Relaxed structures: HfO2

The crystal structure of HfO2 was changed from fluorite to P42/nmc, P21/c or rutile. The composition was held, and the atoms and the lattice relaxed within each structure's symmetry.

HfO2 (P42/nmc), relaxed in PBE (Quantum ESPRESSO):
{"group": "P4_2/nmc", "origin": 2, "cell": {"a": 3.592, "c": 5.25}, "sites": [["Hf", "2b", 0.25, 0.75, 0.75], ["O", "4d", 0.25, 0.25, 0.0576]]}
